Orthorhombic LaCaNiCu from first principles

LaCaNiCu was modelled from LaYNiCu (Amm2) by replacing Y by Ca.

Method
The geometry is from r2SCAN (our DFT code, 500 eV cutoff) under symmetry constraints. Values from PBEsol (our DFT code) follow a separate relaxation.

Computing times, on virtual CPUs of a shared AMD EPYC server
Method | k-points | One run
r2SCAN (our DFT code) | 9×11×11 | 1.9 min on 1 CPU
PBEsol (our DFT code) | 9×11×11 | 62 s on 1 CPU
v2-sregTM (VASP) | 9×11×11 | not given
SCAN (VASP) | 9×11×11 | not given
HSE06 (our DFT code) | 7×9×9 | 90 s on 6 CPUs
One run is the wall time to compute the 4-atom cell from scratch, at fixed geometry with those k-points, plus any analysis of its bands, orbitals and charges, which differs between methods.

The properties listed below are for a state with no moment on Ni. The plasma energy is the unscreened one, from the bands' slopes on the Fermi surface, which was sampled on a fine grid of its own, and not on the k-mesh. It is not the plasmon's energy, which is shifted by transitions between bands. Among metals that have been measured, Drude fits to optical data mostly come within 10% of such values for simple and noble metals. They are up to about 40% lower for transition metals and their compounds, and lower still for strongly correlated ones. The mean over directions is a root mean square. The resistivity is only the part that phonons cause in a perfect, ordered crystal, by the Boltzmann equation with harmonic phonons and no thermal expansion. In tests, half of 74 compounds measured 1.1 to 2 times r2SCAN's value, or 1.2 to 2.1 times PBEsol's, in part from their defects. A quarter measured more, carbides often several times as much, and a few about a third less than was computed. The mean over directions is the inverse of the mean conductivity, and is near a polycrystal's value.

Structure
The crystal is orthorhombic (Amm2). Its primitive cell in fractional coordinates:
a, b, c = 4.141, 5.959, 5.959 Å; α, β, γ = 39.19°, 90°, 90°
Ni 0.5 0.4274 0.4274
Cu 0 0.2984 0.2984
Ca 0.5 0.72 0.72
La 0 0.9959 0.9959

Properties
Property | r2SCAN | PBEsol
Formation energy (eV/atom) | −0.158 | −0.162
Volume per atom (Å³) | 23.23 | 22.24
Resistivity from phonons at 300 K (mean over directions), in μΩ cm | 49.6 | 39.0
Drude plasma energy (mean over directions), in eV | 3.61 | 3.62

It has no band gap in r2SCAN. It has none in HSE06 either.

Stability
At 0 K, r2SCAN finds no imaginary vibration in a supercell of 192 atoms.